Computed properties of Na2LiBi3S6 (P2/m)

The starting structure is that of NaBiS2 (P4/mmm), with 1/3 of the Na replaced by Li in one ordered arrangement.

Structure relaxed by PBE in the program VASP. Relaxed separately: the machine-learned potential PET-MAD-S 1.6.

Computing times, on virtual CPUs of a shared server
Method | k-points | One run
PBE (VASP) | 4×7×3 | 2.8 min on 2 CPUs
HSE06 (VASP) | 2×4×2 | 5.8 min on 4 CPUs
PET-MAD-S 1.6 | n/a | under 1 s on 1 CPU
One run is the wall time to compute the 12-atom cell from scratch, at fixed geometry with those k-points, plus any analysis of its bands, orbitals and charges, which differs between methods.

A machine-learned potential finds that this structure, once disturbed, distorts and gains at least 28 meV per atom. The formation energy's elemental references include the S8 molecule. A review of the runs doubts the band gap from HSE06 (VASP), as the step to a band edge, which was taken from another method's bands, may not hold here.

The crystal is monoclinic (P2/m). Its primitive cell in JSON:
{"lattice_angstrom": [[6.8555, 0.0, -0.0078], [0.0, 4.0638, 0.0], [-0.3604, 0.0, 9.8154]], "species": ["Li", "Na", "Na", "S", "S", "S", "S", "S", "S", "Bi", "Bi", "Bi"], "fractional": [[0.0, 0.0, 0.0], [0.6655, 0.0, 0.328], [0.3345, 0.0, 0.672], [0.3187, 0.0, 0.1592], [0.8423, 0.5, 0.1566], [0.0, 0.0, 0.5], [0.5, 0.5, 0.5], [0.6813, 0.0, 0.8408], [0.1577, 0.5, 0.8434], [0.1658, 0.5, 0.3323], [0.8342, 0.5, 0.6677], [0.5, 0.5, 0.0]]}

At 0 K, PET-MAD-S 1.6 finds it unstable, with imaginary vibration at the zone centre (down to 153i cm⁻¹).

Property | PBE | PET-MAD-S 1.6
Formation energy (eV/atom) | −0.658 | −0.818
Volume per atom (Å³) | 22.79 | 22.36
Bulk modulus (GPa) | n/a | 63

It has no band gap in PBE.